Zn3V2O8 (P-1)

Zn3V2O8 was built from Cu3V2O8 (P-1) by replacing Cu by Zn.

Method
We optimised the atoms and lattice with plane-wave HSE06 in our DFT code, keeping the symmetry. For comparison we relaxed it with r2SCAN (our DFT code) and the machine-learned potential CHGNet 0.3.0.

Computing times, on virtual CPUs of a shared AMD EPYC server
Method | k-points | One run
HSE06 (our DFT code) | 4×4×3 | 52 s on 2 CPUs
r2SCAN (our DFT code) | 7×7×5 | 2.4 min on 1 CPU
r2SCAN (our DFT code, second run) | 7×7×5 | 82 s on 4 CPUs
OFR2 (VASP) | 7×7×5 | not given
HISS (our DFT code) | 4×4×3 | 58 s on 2 CPUs
HSE06+BSE (VASP) | 5×6×4 | not given
CHGNet 0.3.0 | n/a | under 1 s on 1 CPU
One run is the wall time to compute the 13-atom cell from scratch, at fixed geometry with those k-points, plus any analysis of its bands, orbitals and charges, which differs between methods. Semilocal runs correct the energies, forces and stresses of HSE06 (our DFT code) and HISS (our DFT code) for a coarse k-mesh, and a single run's time leaves them out. The time of a method with +BSE in its name includes its semilocal bands and screening, but not the run whose gap it borrows.

The HSE06 k-mesh is coarse, which can put its gap about 0.05 eV off.

Structure
Triclinic, P-1 (No. 2), with a = 5.264 Å, b = 5.327 Å, c = 6.774 Å, α = 70.1°, β = 88.2°, γ = 67.2°
O 2i (0.117, 0.683, 0.665), 2i (0.237, 0.198, 0.010), 2i (0.331, 0.613, 0.172), 2i (0.402, 0.161, 0.619)
V 2i (0.362, 0.356, 0.782)
Zn 1a (0, 0, 0), 2i (0.282, 0.238, 0.310)

V has 4 O at 1.65 to 1.74 Å.

Properties
Property | Method and value
Band gap (eV) | HSE06 gives 4.26, r2SCAN gives 2.78
Formation energy (eV/atom) | HSE06 gives −2.022, r2SCAN gives −2.127
Volume per atom (Å³) | HSE06 gives 12.58, r2SCAN gives 12.30, CHGNet 0.3.0 gives 13.18
Bulk modulus (GPa) | CHGNet 0.3.0 gives 41
Harmonic-mean electron mass (m_e) | r2SCAN gives 2.628
Harmonic-mean hole mass (m_e) | r2SCAN gives 2.16

In HSE06 the gap is indirect. The hybrid HISS in our DFT code disagrees on the bulk modulus, giving 77 GPa. PBEsol in our DFT code disagrees on the bulk modulus, giving 72 GPa. Excitons were added by the Bethe-Salpeter equation (HSE06+BSE, in VASP), on r2SCAN bands moved rigidly to the gap of HSE06. In tests, such excitons' binding energies lay 10 to 90% above those of published calculations. The ions are held still. In a polar crystal their screening weakens the real binding, at times severalfold if it is well under 1 eV. The equation's k-mesh and limited bands can put its refractive index 5% off, or 10% near the absorption edge. HSE06's gap is often 1 to 3 eV too narrow in a wide-gap crystal, and about 1 eV in a thin film, which puts the excitons too low by as much, and an index up to 15% too high. In HSE06+BSE, the lowest direct exciton's binding energy is 1.20 eV, the lowest bright exciton's energy is 3.30 eV and the mean refractive index at 589 nm is 2.09. The binding energy counts from the smallest direct gap, and that exciton is dark or weak.

Experiment
A sample of this composition has been made, with a cell that fits Cmce (Gopal et al., 1971).

Stability
At 0 K, HSE06 finds no imaginary vibration at the zone centre.